Relaxed structures: Cu2MnSnS4

The amount of Pd in Cu2MnSnS4 was varied, by putting it in place of one Cu atom in cells of 32 and 16 atoms. In each cell the atoms and the lattice relaxed.

Cu2MnSnS4 (I-42m), spin-polarized, relaxed in PBEsol (VASP):
{"group": "I-42m", "cell": {"a": 5.418, "c": 10.685}, "sites": [["Cu", "4d", 0, 0.5, 0.25], ["Mn", "2a", 0, 0, 0], ["S", "8i", 0.2412, 0.2412, 0.8646], ["Sn", "2b", 0, 0, 0.5]]}

Pd substituting for Cu in Cu2MnSnS4 (I-42m), 12.5% Pd, spin-polarized, relaxed in PBEsol (VASP):
{"group": "I-4", "cell": {"a": 7.675, "c": 21.363}, "sites": [["Cu", "2a", 0, 0, 0], ["Cu", "2b", 0, 0, 0.5], ["Cu", "2c", 0, 0.5, 0.25], ["Cu", "4e", 0, 0, 0.2489], ["Cu", "4f", 0, 0.5, 0.5013], ["Mn", "8g", 0.249, 0.2499, 0.8755], ["Pd", "2d", 0, 0.5, 0.75], ["S", "8g", 0.0071, 0.2491, 0.9421], ["S", "8g", 0.0088, 0.7492, 0.1922], ["S", "8g", 0.013, 0.2515, 0.4437], ["S", "8g", 0.0133, 0.759, 0.691], ["Sn", "8g", 0.2456, 0.7515, 0.3754]]}

Pd substituting for Cu in Cu2MnSnS4 (I-42m), 25% Pd, spin-polarized, relaxed in PBEsol (VASP):
16
Lattice="-2.7012 2.739 -5.3339 2.7012 -2.739 -5.3339 -5.3928 -5.4685 0" pbc="T T T"
Cu -2.699 0.002 -7.975
Pd -5.395 -2.732 -7.929
S -1.417 -1.448 -6.784
S -3.912 -4.111 -6.74
Sn -0.027 -5.412 -5.326
Mn -8.068 -2.727 -5.345
Mn -2.722 -2.737 -5.345
Sn 0.031 -0.061 -5.326
S -1.427 -3.949 -3.891
S 1.431 -1.524 -3.891
S -4.002 -1.396 -3.925
S -1.395 1.401 -3.925
Cu -5.395 -2.732 -2.732
Cu -2.699 0.002 -2.683
S -1.279 -1.286 -1.45
S -4.177 -4.092 -1.406
